Relaxed structures: LaCuSn

In LaCuSn, every Sn atom was replaced by Si, Ge or Pb. Each began in the structure of LaCuSn, and the atoms and the lattice relaxed within its symmetry.

LaCuGe (P63/mmc), held on the lattice of LaCuSn, relaxed in PBEsol (VASP):
{"group": "P6_3/mmc", "cell": {"a": 4.537, "c": 8.097}, "sites": [["Cu", "2c", "1/3", "2/3", 0.25], ["Ge", "2d", "1/3", "2/3", 0.75], ["La", "2a", 0, 0, 0]]}
